Relaxed structures: W2IrRh

In W2IrRh, every Ir atom was replaced by Al, Cu or Ag. Each began in the structure of W2IrRh, and the atoms and the lattice relaxed within its symmetry.

W2IrRh (Pmm2), relaxed in PBEsol (our DFT code):
{"group": "Pmm2", "cell": {"a": 2.747, "b": 4.427, "c": 4.796}, "sites": [["Ir", "1d", 0.5, 0.5, 0.845], ["Rh", "1c", 0.5, 0, 0.494], ["W", "1a", 0, 0, 0.9985], ["W", "1b", 0, 0.5, 0.3448]]}

W2IrRh (Pmm2), relaxed in LDA (Quantum ESPRESSO):
{"group": "Pmm2", "cell": {"a": 2.732, "b": 4.402, "c": 4.772}, "sites": [["Ir", "1d", 0.5, 0.5, 0.8445], ["Rh", "1c", 0.5, 0, 0.4945], ["W", "1a", 0, 0, 0.9988], ["W", "1b", 0, 0.5, 0.3446]]}

W2IrRh (Pmm2), relaxed in mBEEF (VASP):
{"group": "Pmm2", "cell": {"a": 2.727, "b": 4.401, "c": 4.773}, "sites": [["Ir", "1d", 0.5, 0.5, 0.8459], ["Rh", "1c", 0.5, 0, 0.4942], ["W", "1a", 0, 0, 0.9985], ["W", "1b", 0, 0.5, 0.3439]]}

W2IrRh (Pmm2), relaxed in r2SCAN+SOC (our DFT code):
{"group": "Pmm2", "cell": {"a": 2.758, "b": 4.444, "c": 4.817}, "sites": [["Ir", "1d", 0.5, 0.5, 0.8458], ["Rh", "1c", 0.5, 0, 0.4935], ["W", "1a", 0, 0, 0.9983], ["W", "1b", 0, 0.5, 0.3448]]}

W2IrRh (Pmm2), relaxed in HSE06 (our DFT code):
{"group": "Pmm2", "cell": {"a": 2.744, "b": 4.435, "c": 4.793}, "sites": [["Ir", "1d", 0.5, 0.5, 0.8468], ["Rh", "1c", 0.5, 0, 0.4927], ["W", "1a", 0, 0, 0.9974], ["W", "1b", 0, 0.5, 0.3454]]}

W2IrRh (Pmm2), relaxed in HSE12 (our DFT code):
{"group": "Pmm2", "cell": {"a": 2.74, "b": 4.429, "c": 4.788}, "sites": [["Ir", "1d", 0.5, 0.5, 0.8469], ["Rh", "1c", 0.5, 0, 0.4927], ["W", "1a", 0, 0, 0.9973], ["W", "1b", 0, 0.5, 0.3456]]}

W2AlRh (Pmm2), unstable to distortion according to a learned potential, relaxed in PBEsol (our DFT code):
{"group": "Pmm2", "cell": {"a": 2.739, "b": 4.438, "c": 4.868}, "sites": [["Al", "1d", 0.5, 0.5, 0.8173], ["Rh", "1c", 0.5, 0, 0.5326], ["W", "1a", 0, 0, 0.019], ["W", "1b", 0, 0.5, 0.3136]]}

W2AlRh (Pmm2), unstable to distortion according to a learned potential, relaxed in r2SCAN+SOC (our DFT code):
{"group": "Pmm2", "cell": {"a": 2.75, "b": 4.456, "c": 4.895}, "sites": [["Al", "1d", 0.5, 0.5, 0.8157], ["Rh", "1c", 0.5, 0, 0.5351], ["W", "1a", 0, 0, 0.0202], ["W", "1b", 0, 0.5, 0.3114]]}

W2AlRh (Pmm2), unstable to distortion according to a learned potential, relaxed in HSE06 (our DFT code):
{"group": "Pmm2", "cell": {"a": 2.744, "b": 4.452, "c": 4.877}, "sites": [["Al", "1d", 0.5, 0.5, 0.8135], ["Rh", "1c", 0.5, 0, 0.5384], ["W", "1a", 0, 0, 0.0226], ["W", "1b", 0, 0.5, 0.3079]]}

W2AlRh (Pmm2), unstable to distortion according to a learned potential, relaxed in HSE12 (our DFT code):
{"group": "Pmm2", "cell": {"a": 2.742, "b": 4.444, "c": 4.874}, "sites": [["Al", "1d", 0.5, 0.5, 0.8135], ["Rh", "1c", 0.5, 0, 0.5388], ["W", "1a", 0, 0, 0.0226], ["W", "1b", 0, 0.5, 0.3075]]}

W2AlRh (Pmm2), unstable to distortion according to a learned potential, relaxed in LDA (SIESTA):
{"group": "Pmm2", "cell": {"a": 2.723, "b": 4.413, "c": 4.841}, "sites": [["Al", "1d", 0.5, 0.5, 0.8169], ["Rh", "1c", 0.5, 0, 0.5327], ["W", "1a", 0, 0, 0.0196], ["W", "1b", 0, 0.5, 0.3132]]}

W2CuRh (Pmm2), relaxed in PBEsol (our DFT code):
{"group": "Pmm2", "cell": {"a": 2.693, "b": 4.365, "c": 4.772}, "sites": [["Cu", "1d", 0.5, 0.5, 0.8334], ["Rh", "1c", 0.5, 0, 0.5158], ["W", "1a", 0, 0, 0.999], ["W", "1b", 0, 0.5, 0.3342]]}

W2CuRh (Pmm2), relaxed in r2SCAN+SOC (our DFT code):
{"group": "Pmm2", "cell": {"a": 2.708, "b": 4.378, "c": 4.797}, "sites": [["Cu", "1d", 0.5, 0.5, 0.8329], ["Rh", "1c", 0.5, 0, 0.5171], ["W", "1a", 0, 0, 0.9994], ["W", "1b", 0, 0.5, 0.333]]}

W2CuRh (Pmm2), relaxed in HSE06 (our DFT code):
{"group": "Pmm2", "cell": {"a": 2.696, "b": 4.368, "c": 4.806}, "sites": [["Cu", "1d", 0.5, 0.5, 0.8321], ["Rh", "1c", 0.5, 0, 0.5187], ["W", "1a", 0, 0, 0.9991], ["W", "1b", 0, 0.5, 0.3325]]}

W2CuRh (Pmm2), relaxed in HSE12 (our DFT code):
{"group": "Pmm2", "cell": {"a": 2.693, "b": 4.36, "c": 4.804}, "sites": [["Cu", "1d", 0.5, 0.5, 0.832], ["Rh", "1c", 0.5, 0, 0.5194], ["W", "1a", 0, 0, 0.9987], ["W", "1b", 0, 0.5, 0.3323]]}

W2CuRh (Pmm2), relaxed in LDA (SIESTA):
{"group": "Pmm2", "cell": {"a": 2.672, "b": 4.339, "c": 4.743}, "sites": [["Cu", "1d", 0.5, 0.5, 0.8334], ["Rh", "1c", 0.5, 0, 0.5159], ["W", "1a", 0, 0, 0.9993], ["W", "1b", 0, 0.5, 0.3338]]}

W2AgRh (Pmm2), relaxed in PBEsol (our DFT code):
{"group": "Pmm2", "cell": {"a": 2.733, "b": 4.474, "c": 4.927}, "sites": [["Ag", "1d", 0.5, 0.5, 0.8268], ["Rh", "1c", 0.5, 0, 0.509], ["W", "1a", 0, 0, 0.0138], ["W", "1b", 0, 0.5, 0.3327]]}

W2AgRh (Pmm2), relaxed in LDA (Quantum ESPRESSO):
{"group": "Pmm2", "cell": {"a": 2.715, "b": 4.447, "c": 4.893}, "sites": [["Ag", "1d", 0.5, 0.5, 0.8271], ["Rh", "1c", 0.5, 0, 0.5089], ["W", "1a", 0, 0, 0.0133], ["W", "1b", 0, 0.5, 0.3331]]}

W2AgRh (Pmm2), relaxed in mBEEF (VASP):
{"group": "Pmm2", "cell": {"a": 2.718, "b": 4.458, "c": 4.932}, "sites": [["Ag", "1d", 0.5, 0.5, 0.8264], ["Rh", "1c", 0.5, 0, 0.5084], ["W", "1a", 0, 0, 0.0166], ["W", "1b", 0, 0.5, 0.331]]}

W2AgRh (Pmm2), relaxed in r2SCAN+SOC (our DFT code):
{"group": "Pmm2", "cell": {"a": 2.747, "b": 4.491, "c": 4.968}, "sites": [["Ag", "1d", 0.5, 0.5, 0.8253], ["Rh", "1c", 0.5, 0, 0.5102], ["W", "1a", 0, 0, 0.016], ["W", "1b", 0, 0.5, 0.3309]]}

W2AgRh (Pmm2), relaxed in HSE06 (our DFT code):
{"group": "Pmm2", "cell": {"a": 2.738, "b": 4.471, "c": 4.961}, "sites": [["Ag", "1d", 0.5, 0.5, 0.8257], ["Rh", "1c", 0.5, 0, 0.5111], ["W", "1a", 0, 0, 0.0147], ["W", "1b", 0, 0.5, 0.3309]]}

W2AgRh (Pmm2), relaxed in HSE12 (our DFT code):
{"group": "Pmm2", "cell": {"a": 2.736, "b": 4.463, "c": 4.958}, "sites": [["Ag", "1d", 0.5, 0.5, 0.8256], ["Rh", "1c", 0.5, 0, 0.5118], ["W", "1a", 0, 0, 0.0144], ["W", "1b", 0, 0.5, 0.3307]]}

W2AgRh (Pmm2), held on the lattice of W2IrRh, relaxed in r2SCAN (our DFT code):
{"group": "Pmm2", "cell": {"a": 2.757, "b": 4.444, "c": 4.817}, "sites": [["Ag", "1d", 0.5, 0.5, 0.8282], ["Rh", "1c", 0.5, 0, 0.5097], ["W", "1a", 0, 0, 0.0114], ["W", "1b", 0, 0.5, 0.3332]]}

W2AgRh (Pmm2), held on the lattice of W2IrRh, relaxed in PBEsol (our DFT code):
{"group": "Pmm2", "cell": {"a": 2.747, "b": 4.427, "c": 4.796}, "sites": [["Ag", "1d", 0.5, 0.5, 0.8294], ["Rh", "1c", 0.5, 0, 0.5083], ["W", "1a", 0, 0, 0.01], ["W", "1b", 0, 0.5, 0.3347]]}

W2AgRh (Pmm2), held on the lattice of W2IrRh, relaxed in r2SCAN+SOC (our DFT code):
{"group": "Pmm2", "cell": {"a": 2.758, "b": 4.444, "c": 4.817}, "sites": [["Ag", "1d", 0.5, 0.5, 0.8283], ["Rh", "1c", 0.5, 0, 0.5095], ["W", "1a", 0, 0, 0.0113], ["W", "1b", 0, 0.5, 0.3334]]}

W2AgRh (Pmm2), held on the lattice of W2IrRh, relaxed in HSE06 (our DFT code):
{"group": "Pmm2", "cell": {"a": 2.744, "b": 4.436, "c": 4.793}, "sites": [["Ag", "1d", 0.5, 0.5, 0.8285], ["Rh", "1c", 0.5, 0, 0.5102], ["W", "1a", 0, 0, 0.0102], ["W", "1b", 0, 0.5, 0.3335]]}

W2AgRh (Pmm2), held on the lattice of W2IrRh, relaxed in HSE12 (our DFT code):
{"group": "Pmm2", "cell": {"a": 2.74, "b": 4.429, "c": 4.788}, "sites": [["Ag", "1d", 0.5, 0.5, 0.8283], ["Rh", "1c", 0.5, 0, 0.5108], ["W", "1a", 0, 0, 0.0099], ["W", "1b", 0, 0.5, 0.3333]]}

W2AgRh (Pmm2), held on the lattice of W2IrRh, relaxed in LDA (SIESTA):
{"group": "Pmm2", "cell": {"a": 2.733, "b": 4.404, "c": 4.769}, "sites": [["Ag", "1d", 0.5, 0.5, 0.8296], ["Rh", "1c", 0.5, 0, 0.508], ["W", "1a", 0, 0, 0.0102], ["W", "1b", 0, 0.5, 0.3345]]}
